Relaxed structures: CoNi2

In CoNi2, a fraction x of the Co atoms was replaced by Pd. Every composition used one cell of 12 atoms with 4 of these sites, and the atoms and the lattice relaxed.

CoNi2 (Fmmm), spin-polarized, relaxed in r2SCAN:
{"group": "Fmmm", "cell": {"a": 3.463, "b": 3.464, "c": 10.57}, "sites": [["Co", "4a", 0, 0, 0], ["Ni", "8i", 0, 0, 0.3338]]}

CoNi2 (Fmmm), spin-polarized, relaxed in PBEsol:
{"group": "Fmmm", "cell": {"a": 3.446, "b": 3.451, "c": 10.474}, "sites": [["Co", "4a", 0, 0, 0], ["Ni", "8i", 0, 0, 0.3349]]}

Co3PdNi8 (C2/m), spin-polarized, relaxed in PBEsol:
{"group": "C2/m", "cell": {"a": 7.011, "b": 7.022, "c": 5.544, "beta": 108.43}, "sites": [["Co", "2b", 0, 0.5, 0], ["Co", "4e", 0.25, 0.25, 0], ["Ni", "4i", 0.162, 0.5, 0.6655], ["Ni", "4i", 0.1699, 0, 0.663], ["Ni", "8j", 0.0837, 0.2542, 0.3345], ["Pd", "2a", 0, 0, 0]]}

CoPdNi4 (P2/m), spin-polarized, relaxed in r2SCAN:
{"group": "P2/m", "cell": {"a": 3.588, "b": 3.594, "c": 5.612, "beta": 108.63}, "sites": [["Co", "1e", 0.5, 0.5, 0], ["Ni", "2m", 0.3279, 0, 0.6557], ["Ni", "2n", 0.1702, 0.5, 0.3403], ["Pd", "1a", 0, 0, 0]]}

CoPdNi4 (started in P2/m), spin-polarized, relaxed in PBEsol:
{"group": "Cmmm", "cell": {"a": 3.55, "b": 10.601, "c": 3.562}, "sites": [["Co", "2c", 0, 0.5, 0.5], ["Ni", "4i", 0, 0.3291, 0], ["Ni", "4j", 0, 0.1695, 0.5], ["Pd", "2a", 0, 0, 0]]}

CoPd3Ni8 (C2/m), spin-polarized, relaxed in PBEsol:
{"group": "C2/m", "cell": {"a": 7.258, "b": 7.27, "c": 5.559, "beta": 109.04}, "sites": [["Co", "2b", 0, 0.5, 0], ["Ni", "4i", 0.1589, 0.5, 0.6582], ["Ni", "4i", 0.1687, 0, 0.6526], ["Ni", "8j", 0.0865, 0.2553, 0.3461], ["Pd", "2a", 0, 0, 0], ["Pd", "4e", 0.25, 0.25, 0]]}

CoPd3Ni8 (C2/m), spin-polarized, relaxed in HSE06:
{"group": "C2/m", "cell": {"a": 7.409, "b": 7.441, "c": 5.773, "beta": 109.75}, "sites": [["Co", "2b", 0, 0.5, 0], ["Ni", "4i", 0.1588, 0.5, 0.6541], ["Ni", "4i", 0.1643, 0, 0.6597], ["Ni", "8j", 0.0923, 0.2498, 0.3442], ["Pd", "2a", 0, 0, 0], ["Pd", "4e", 0.25, 0.25, 0]]}

PdNi2 (Fmmm), spin-polarized, relaxed in r2SCAN:
{"group": "Fmmm", "cell": {"a": 3.738, "b": 3.744, "c": 10.397}, "sites": [["Ni", "8i", 0, 0, 0.3229], ["Pd", "4a", 0, 0, 0]]}

PdNi2 (started in Fmmm), spin-polarized, relaxed in PBEsol:
{"group": "C2/m", "cell": {"a": 3.691, "b": 3.691, "c": 5.553, "beta": 109.39}, "sites": [["Ni", "4i", 0.1757, 0.5, 0.3514], ["Pd", "2a", 0, 0, 0]]}
